Relaxed structures: Pt

In pure Pt, a fraction x of the Pt atoms was replaced by Ag. Every composition used one cell of 4 atoms, and the atoms and the lattice relaxed.

AgPt (P4/mmm), relaxed in vdW-DF-cx (SIESTA):
{"group": "P4/mmm", "cell": {"a": 2.76, "c": 4.194}, "sites": [["Ag", "1a", 0, 0, 0], ["Pt", "1d", 0.5, 0.5, 0.5]]}

Ag (Fm-3m), relaxed in vdW-DF-cx (SIESTA):
{"group": "Fm-3m", "cell": {"a": 4.076}, "sites": [["Ag", "4a", 0, 0, 0]]}
